Monoclinic In6C3Te2S from first principles

This crystal was derived from In2CTe (R3m; itself made from GaAs by substitution) by replacing 33.3% of the Te by S in an ordered pattern.

How was it computed?
PBE: plane-wave DFT (GPAW), gave the structure
MACE-MPA-0: machine-learned potential, relaxed for itself

Computing times, on virtual CPUs of a shared server
Method | k-points | One run
PBE (GPAW) | 4×4×4 | 4.1 min on 2 CPUs
r2SCAN+D3(BJ) (VASP) | 4×4×4 | not given
MACE-MPA-0 | n/a | 1 s on 1 CPU
One run is the wall time to compute the 12-atom cell from scratch, at fixed geometry with those k-points, plus any analysis of its bands, orbitals and charges, which differs between methods.

The formation energy's elemental references include diamond-cubic C and the S8 molecule.

Where are the atoms?
The crystal is monoclinic (Cm). Its primitive cell in POSCAR format:
In6C3Te2S
1.0
-0.0019 -5.9085 3.4089
0.0019 -5.9085 -3.4089
7.2599 0 2.2686
C In S Te
3 6 1 2
Direct
0.3747 0.6253 0.8785
0.7083 0.9606 0.8786
0.0394 0.2917 0.8786
0.3559 0.3089 0.9272
0.6911 0.6441 0.9272
0.0259 0.9741 0.9276
0.4878 0.5122 0.5759
0.809 0.8732 0.5761
0.1268 0.191 0.5761
0.8674 0.1326 0.3947
0.2146 0.451 0.3547
0.549 0.7854 0.3547

What does the calculation predict?
Property | PBE | MACE-MPA-0
Formation energy (eV/atom) | 0.382 | 0.410
Volume per atom (Å³) | 24.37 | 24.03
Bulk modulus (GPa) | n/a | 33

It has no band gap in PBE.

What is known of its stability?
At 0 K, MACE-MPA-0 finds no imaginary vibration in a supercell of 48 atoms. In PBE it is unstable against its elements.